Relaxed structures: K4ZnP2

Biaxial strain was applied to K4ZnP2 in the (0001) plane. Positive strain is tensile. Indices refer to the conventional cell of the ordered crystal (R-3m). The atoms and the rest of the lattice relaxed, so that the only stress is the imposed one.

K4ZnP2 (R-3m), +1.5% biaxial strain in the (0001) plane, relaxed in PBEsol:
{"group": "R-3m", "cell": {"a": 5.661, "c": 25.784}, "sites": [["K", "6c", 0, 0, 0.1137], ["K", "6c", 0, 0, 0.2911], ["P", "6c", 0, 0, 0.4148], ["Zn", "3b", 0, 0, 0.5]]}

K4ZnP2 (R-3m), +3% biaxial strain in the (0001) plane, relaxed in PBEsol:
{"group": "R-3m", "cell": {"a": 5.745, "c": 25.662}, "sites": [["K", "6c", 0, 0, 0.1125], ["K", "6c", 0, 0, 0.2906], ["P", "6c", 0, 0, 0.4144], ["Zn", "3b", 0, 0, 0.5]]}

K4ZnP2 (R-3m), +4.5% biaxial strain in the (0001) plane, relaxed in PBEsol:
{"group": "R-3m", "cell": {"a": 5.828, "c": 25.55}, "sites": [["K", "6c", 0, 0, 0.1113], ["K", "6c", 0, 0, 0.2902], ["P", "6c", 0, 0, 0.414], ["Zn", "3b", 0, 0, 0.5]]}

K4ZnP2 (R-3m), +4.5% biaxial strain in the (0001) plane, other dimensions held, relaxed in PBEsol:
{"group": "R-3m", "cell": {"a": 5.828, "c": 25.915}, "sites": [["K", "6c", 0, 0, 0.1122], ["K", "6c", 0, 0, 0.2911], ["P", "6c", 0, 0, 0.415], ["Zn", "3b", 0, 0, 0.5]]}
